Relaxed structures: FeNi2

Films of FeNi2 with (001) faces were cut to different thicknesses. Each has the bulk's composition, and bare surfaces. The in-plane lattice was held at the bulk's, and all atoms relaxed.

FeNi2 (Cmcm), spin-polarized, relaxed in r2SCAN:
{"group": "Cmcm", "cell": {"a": 3.488, "b": 10.635, "c": 3.553}, "sites": [["Fe", "4c", 0, 0.0886, 0.75], ["Ni", "4c", 0, 0.2503, 0.25], ["Ni", "4c", 0, 0.4176, 0.75]]}

FeNi2 (Cmcm), spin-polarized, relaxed in PBEsol:
{"group": "Cmcm", "cell": {"a": 3.493, "b": 10.476, "c": 3.496}, "sites": [["Fe", "4c", 0, 0.0865, 0.75], ["Ni", "4c", 0, 0.2505, 0.25], ["Ni", "4c", 0, 0.418, 0.75]]}

The (001) surface of FeNi2 (Cmcm), 3.5 Å film, spin-polarized, relaxed in r2SCAN:
6
Lattice="5.5962 0.0277 0 -1.1033 3.3087 0 0 0 14.7482" pbc="T T F"
Ni 2.488 0.83 6.549
Fe 3.613 3.043 6.483
Ni 0.3 1.938 6.59
Ni 4.193 1.398 8.158
Ni 2.005 2.507 8.199
Fe 0.88 0.293 8.266

The (001) surface of FeNi2 (Cmcm), 3.5 Å film, spin-polarized, relaxed in PBEsol:
6
Lattice="5.5215 0 0 -1.105 3.3138 0 0 0 14.7482" pbc="T T F"
Fe 3.586 3.037 6.544
Ni 2.467 0.823 6.561
Ni 0.287 1.937 6.572
Fe 0.831 0.277 8.204
Ni 4.13 1.377 8.176
Ni 1.949 2.491 8.187

The (001) surface of FeNi2 (Cmcm), 5.2 Å film, spin-polarized, relaxed in r2SCAN:
9
Lattice="5.5962 0.0277 0 -1.1033 3.3087 0 0 0 16.4964" pbc="T T F"
Ni 2.507 0.836 6.539
Fe 3.633 3.05 6.468
Ni 0.261 1.925 6.557
Fe 0.896 0.299 8.248
Ni 4.192 1.398 8.248
Ni 2.012 2.509 8.248
Ni 0.261 1.925 9.94
Ni 2.507 0.836 9.958
Fe 3.633 3.05 10.028

The (001) surface of FeNi2 (Cmcm), 5.2 Å film, spin-polarized, relaxed in PBEsol:
9
Lattice="5.5215 0 0 -1.105 3.3138 0 0 0 16.4964" pbc="T T F"
Fe 3.57 3.031 6.5
Ni 2.476 0.826 6.55
Ni 0.254 1.926 6.566
Fe 0.862 0.287 8.248
Ni 4.134 1.379 8.248
Ni 1.961 2.495 8.248
Ni 2.476 0.826 9.946
Ni 0.254 1.926 9.93
Fe 3.57 3.031 9.996

The (001) surface of FeNi2 (Cmcm), 7.0 Å film, spin-polarized, relaxed in r2SCAN:
12
Lattice="5.5962 0.0277 0 -1.1033 3.3087 0 0 0 18.2445" pbc="T T F"
Ni 2.519 0.84 6.529
Ni 0.256 1.924 6.532
Fe 3.617 3.044 6.461
Fe 0.898 0.299 8.218
Ni 4.203 1.402 8.228
Ni 1.988 2.501 8.237
Ni 2.505 0.835 10.007
Ni 0.289 1.935 10.016
Fe 3.595 3.037 10.027
Ni 4.237 1.413 11.712
Ni 1.974 2.496 11.716
Fe 0.876 0.292 11.784

The (001) surface of FeNi2 (Cmcm), 7.0 Å film, spin-polarized, relaxed in PBEsol:
12
Lattice="5.5215 0 0 -1.105 3.3138 0 0 0 18.2445" pbc="T T F"
Fe 3.57 3.031 6.515
Ni 2.49 0.83 6.566
Ni 0.258 1.927 6.563
Fe 0.86 0.287 8.222
Ni 4.145 1.382 8.244
Ni 1.949 2.491 8.252
Ni 2.468 0.823 9.992
Ni 0.271 1.932 10
Fe 3.557 3.027 10.022
Fe 0.847 0.282 11.73
Ni 4.159 1.387 11.681
Ni 1.927 2.484 11.679

The (001) surface of FeNi2 (Cmcm), 8.7 Å film, spin-polarized, relaxed in r2SCAN:
15
Lattice="5.5962 0.0277 0 -1.1033 3.3087 0 0 0 19.9927" pbc="T T F"
Fe 3.62 3.045 6.441
Ni 2.519 0.84 6.518
Ni 0.257 1.924 6.518
Fe 0.9 0.3 8.205
Ni 4.203 1.402 8.215
Ni 1.988 2.501 8.231
Ni 2.526 0.842 9.996
Ni 0.281 1.932 9.996
Fe 3.601 3.039 9.996
Fe 0.9 0.3 11.787
Ni 4.203 1.402 11.777
Ni 1.988 2.501 11.761
Ni 2.519 0.84 13.475
Ni 0.257 1.924 13.475
Fe 3.62 3.045 13.552

The (001) surface of FeNi2 (Cmcm), 8.7 Å film, spin-polarized, relaxed in PBEsol:
15
Lattice="5.5215 0 0 -1.105 3.3138 0 0 0 19.9927" pbc="T T F"
Fe 3.568 3.031 6.508
Ni 2.486 0.829 6.559
Ni 0.257 1.927 6.557
Fe 0.863 0.288 8.222
Ni 4.143 1.382 8.241
Ni 1.943 2.489 8.257
Ni 2.479 0.826 9.996
Ni 0.254 1.926 9.996
Fe 3.555 3.026 9.996
Ni 1.943 2.489 11.736
Fe 0.863 0.288 11.771
Ni 4.143 1.382 11.752
Ni 2.486 0.829 13.434
Ni 0.257 1.927 13.436
Fe 3.568 3.031 13.485
